Relaxed structures: MgCd5Se6

In MgCd5Se6, every Se atom was replaced by S or Te. Each began in the structure of MgCd5Se6, and the atoms and the lattice relaxed within its symmetry.

MgCd5Se6 (P3m1), relaxed in PBEsol (VASP):
{"group": "P3m1", "cell": {"a": 4.295, "c": 20.965}, "sites": [["Cd", "1b", "1/3", "2/3", 0.3347], ["Cd", "1b", "1/3", "2/3", 0.9984], ["Cd", "1c", "2/3", "1/3", 0.1665], ["Cd", "1c", "2/3", "1/3", 0.5028], ["Cd", "1c", "2/3", "1/3", 0.8298], ["Mg", "1b", "1/3", "2/3", 0.6682], ["Se", "1b", "1/3", "2/3", 0.2087], ["Se", "1b", "1/3", "2/3", 0.5453], ["Se", "1b", "1/3", "2/3", 0.8724], ["Se", "1c", "2/3", "1/3", 0.0405], ["Se", "1c", "2/3", "1/3", 0.3769], ["Se", "1c", "2/3", "1/3", 0.7039]]}

MgCd5Se6 (P3m1), relaxed in PBE+D3(BJ) (our DFT code):
{"group": "P3m1", "cell": {"a": 4.302, "c": 21.046}, "sites": [["Cd", "1b", "1/3", "2/3", 0.3349], ["Cd", "1b", "1/3", "2/3", 0.9979], ["Cd", "1c", "2/3", "1/3", 0.1664], ["Cd", "1c", "2/3", "1/3", 0.5033], ["Cd", "1c", "2/3", "1/3", 0.829], ["Mg", "1b", "1/3", "2/3", 0.6683], ["Se", "1b", "1/3", "2/3", 0.209], ["Se", "1b", "1/3", "2/3", 0.5463], ["Se", "1b", "1/3", "2/3", 0.872], ["Se", "1c", "2/3", "1/3", 0.0405], ["Se", "1c", "2/3", "1/3", 0.3775], ["Se", "1c", "2/3", "1/3", 0.7031]]}

MgCd5S6 (P3m1), relaxed in PBEsol (VASP):
{"group": "P3m1", "cell": {"a": 4.113, "c": 20.016}, "sites": [["Cd", "1b", "1/3", "2/3", 0.3352], ["Cd", "1b", "1/3", "2/3", 0.9982], ["Cd", "1c", "2/3", "1/3", 0.1667], ["Cd", "1c", "2/3", "1/3", 0.5037], ["Cd", "1c", "2/3", "1/3", 0.8293], ["Mg", "1b", "1/3", "2/3", 0.6683], ["S", "1b", "1/3", "2/3", 0.2088], ["S", "1b", "1/3", "2/3", 0.546], ["S", "1b", "1/3", "2/3", 0.8717], ["S", "1c", "2/3", "1/3", 0.0403], ["S", "1c", "2/3", "1/3", 0.3773], ["S", "1c", "2/3", "1/3", 0.7029]]}

MgCd5S6 (P3m1), relaxed in PBE+D3(BJ) (our DFT code):
{"group": "P3m1", "cell": {"a": 4.12, "c": 20.092}, "sites": [["Cd", "1b", "1/3", "2/3", 0.3354], ["Cd", "1b", "1/3", "2/3", 0.9978], ["Cd", "1c", "2/3", "1/3", 0.1666], ["Cd", "1c", "2/3", "1/3", 0.5041], ["Cd", "1c", "2/3", "1/3", 0.8286], ["Mg", "1b", "1/3", "2/3", 0.6683], ["S", "1b", "1/3", "2/3", 0.2091], ["S", "1b", "1/3", "2/3", 0.5468], ["S", "1b", "1/3", "2/3", 0.8714], ["S", "1c", "2/3", "1/3", 0.0402], ["S", "1c", "2/3", "1/3", 0.3778], ["S", "1c", "2/3", "1/3", 0.7022]]}

MgCd5Te6 (P3m1), relaxed in PBEsol (VASP):
{"group": "P3m1", "cell": {"a": 4.583, "c": 22.505}, "sites": [["Cd", "1b", "1/3", "2/3", 0.3336], ["Cd", "1b", "1/3", "2/3", 0.9993], ["Cd", "1c", "2/3", "1/3", 0.1664], ["Cd", "1c", "2/3", "1/3", 0.5006], ["Cd", "1c", "2/3", "1/3", 0.8318], ["Mg", "1b", "1/3", "2/3", 0.6674], ["Te", "1b", "1/3", "2/3", 0.2085], ["Te", "1b", "1/3", "2/3", 0.5431], ["Te", "1b", "1/3", "2/3", 0.8741], ["Te", "1c", "2/3", "1/3", 0.0413], ["Te", "1c", "2/3", "1/3", 0.3756], ["Te", "1c", "2/3", "1/3", 0.7067]]}

MgCd5Te6 (P3m1), relaxed in PBE+D3(BJ) (our DFT code):
{"group": "P3m1", "cell": {"a": 4.592, "c": 22.579}, "sites": [["Cd", "1b", "1/3", "2/3", 0.3339], ["Cd", "1b", "1/3", "2/3", 0.9987], ["Cd", "1c", "2/3", "1/3", 0.1663], ["Cd", "1c", "2/3", "1/3", 0.5013], ["Cd", "1c", "2/3", "1/3", 0.8308], ["Mg", "1b", "1/3", "2/3", 0.6676], ["Te", "1b", "1/3", "2/3", 0.2088], ["Te", "1b", "1/3", "2/3", 0.5443], ["Te", "1b", "1/3", "2/3", 0.8735], ["Te", "1c", "2/3", "1/3", 0.0411], ["Te", "1c", "2/3", "1/3", 0.3763], ["Te", "1c", "2/3", "1/3", 0.7056]]}

MgCd5S6 (P3m1), held on the lattice of MgCd5Se6, relaxed in PBEsol (VASP):
{"group": "P3m1", "cell": {"a": 4.295, "c": 20.967}, "sites": [["Cd", "1b", "1/3", "2/3", 0.3349], ["Cd", "1b", "1/3", "2/3", 0.9987], ["Cd", "1c", "2/3", "1/3", 0.1667], ["Cd", "1c", "2/3", "1/3", 0.5029], ["Cd", "1c", "2/3", "1/3", 0.8303], ["Mg", "1b", "1/3", "2/3", 0.6675], ["S", "1b", "1/3", "2/3", 0.2086], ["S", "1b", "1/3", "2/3", 0.5449], ["S", "1b", "1/3", "2/3", 0.8723], ["S", "1c", "2/3", "1/3", 0.0405], ["S", "1c", "2/3", "1/3", 0.3767], ["S", "1c", "2/3", "1/3", 0.7043]]}

MgCd5S6 (P3m1), held on the lattice of MgCd5Se6, relaxed in PBE+D3(BJ) (our DFT code):
{"group": "P3m1", "cell": {"a": 4.302, "c": 21.049}, "sites": [["Cd", "1b", "1/3", "2/3", 0.3352], ["Cd", "1b", "1/3", "2/3", 0.9982], ["Cd", "1c", "2/3", "1/3", 0.1667], ["Cd", "1c", "2/3", "1/3", 0.5035], ["Cd", "1c", "2/3", "1/3", 0.8295], ["Mg", "1b", "1/3", "2/3", 0.6674], ["S", "1b", "1/3", "2/3", 0.2089], ["S", "1b", "1/3", "2/3", 0.546], ["S", "1b", "1/3", "2/3", 0.8719], ["S", "1c", "2/3", "1/3", 0.0404], ["S", "1c", "2/3", "1/3", 0.3773], ["S", "1c", "2/3", "1/3", 0.7033]]}
